Relaxed structures: AlN

Superlattices of AlN and GaN were built with (0001) interfaces. Each has n planes of Al and then n of Ga, and n was varied. Each stands free: its atoms and lattice relaxed, so the two kinds of layer share one in-plane lattice. The two pure crystals are given unstrained, in the same structure.

AlGaN2 (P-6m2), 1 + 1 superlattice, unstable to distortion according to a learned potential, relaxed in PBE (VASP):
{"group": "P-6m2", "cell": {"a": 3.321, "c": 4.52}, "sites": [["Al", "1c", "1/3", "2/3", 0], ["Ga", "1f", "2/3", "1/3", 0.5], ["N", "1d", "1/3", "2/3", 0.5], ["N", "1e", "2/3", "1/3", 0]]}

AlGaN2 (P-3m1), 2 + 2 superlattice, unstable to distortion according to a learned potential, relaxed in PBE (VASP):
{"group": "P-3m1", "cell": {"a": 3.315, "c": 9.144}, "sites": [["Al", "2d", "1/3", "2/3", 0.1154], ["Ga", "2d", "1/3", "2/3", 0.6393], ["N", "2d", "1/3", "2/3", 0.3594], ["N", "2d", "1/3", "2/3", 0.8854]]}

AlGaN2 (P-6m2), 3 + 3 superlattice, unstable to distortion according to a learned potential, relaxed in PBE (VASP):
{"group": "P-6m2", "cell": {"a": 3.316, "c": 13.677}, "sites": [["Al", "1f", "2/3", "1/3", 0.5], ["Al", "2h", "1/3", "2/3", 0.3466], ["Ga", "1c", "1/3", "2/3", 0], ["Ga", "2i", "2/3", "1/3", 0.1819], ["N", "1d", "1/3", "2/3", 0.5], ["N", "1e", "2/3", "1/3", 0], ["N", "2h", "1/3", "2/3", 0.1831], ["N", "2i", "2/3", "1/3", 0.3468]]}

AlGaN2 (P-3m1), 4 + 4 superlattice, unstable to distortion according to a learned potential, relaxed in PBE (VASP):
{"group": "P-3m1", "cell": {"a": 3.316, "c": 18.226}, "sites": [["Al", "2d", "1/3", "2/3", 0.4427], ["Al", "2d", "1/3", "2/3", 0.6725], ["Ga", "2d", "1/3", "2/3", 0.204], ["Ga", "2d", "1/3", "2/3", 0.9333], ["N", "2d", "1/3", "2/3", 0.067], ["N", "2d", "1/3", "2/3", 0.3277], ["N", "2d", "1/3", "2/3", 0.5574], ["N", "2d", "1/3", "2/3", 0.7951]]}
